CdGa2O4 (I-4)

CdGa2O4 was built from CdGa2S4 (I-4) by replacing S by O.

Our DFT code relaxed the cell in PBEsol, with our DFT code's soft PAW datasets, plane waves to 420 eV, Gaussian smearing of 0.02 eV. That geometry also served for the hybrid HSE06@PBE (GPAW). A copy was also relaxed with the machine-learned potential MACE-MPA-0 and r2SCAN (our DFT code).

Computing times, on virtual CPUs of a shared Intel Xeon (Granite Rapids) server
Method | k-points | One run
PBEsol (our DFT code) | 7×7×7 | 48 s on 1 CPU
r2SCAN (our DFT code) | 7×7×7 | 37 s on 1 CPU
HSE06@PBE (GPAW) | 4×4×4 | not given
MACE-MPA-0 | n/a | under 1 s on 1 CPU
One run is the wall time to compute the 7-atom cell from scratch, at fixed geometry with those k-points, plus any analysis of its bands, orbitals and charges, which differs between methods.

The crystal is tetragonal (I-4). Its primitive cell in POSCAR format:
CdGa2O4
1.0
2.4546 -2.4546 -4.1499
-2.4546 2.4546 -4.1499
2.4546 2.4546 4.1499
O Ga Cd
4 2 1
Direct
0.878 0.436 0.0709
0.564 0.6348 0.442
0.1928 0.122 0.558
0.3652 0.8072 0.9291
0.25 0.75 0.5
0.5 0.5 0
0 0 0

Cd has 4 O at 2.20 Å; Ga has 4 O at 1.84 to 1.85 Å.

At 0 K, PBEsol finds no imaginary vibration at the zone centre.

Property | PBEsol | HSE06@PBE | MACE-MPA-0 | r2SCAN
Band gap (eV) | 1.77 | 3.44 | n/a | 2.35
Formation energy (eV/atom) | −1.628 | n/a | −1.769 | −1.790
Volume per atom (Å³) | 14.29 | n/a | 15.07 | 14.30
Bulk modulus (GPa) | 80 | n/a | 71 | 84
Harmonic-mean electron mass (m_e) | 0.255 | n/a | n/a | 0.283
Harmonic-mean hole mass (m_e) | n/a | n/a | n/a | 0.85
Shear modulus (GPa) | 27 | n/a | 28 | 28
Debye temperature from elasticity (K) | 310 | n/a | 320 | 317
Highest TO phonon at Γ (cm⁻¹) | 716 | n/a | 678 | 744

In PBEsol the gap is direct; the valence edge is mainly O p; the conduction edge is mainly Cd s, Ga s and O s.

A sample of this composition has been made, with a cell that fits Fd-3m (quoted by Brik et al., 2014).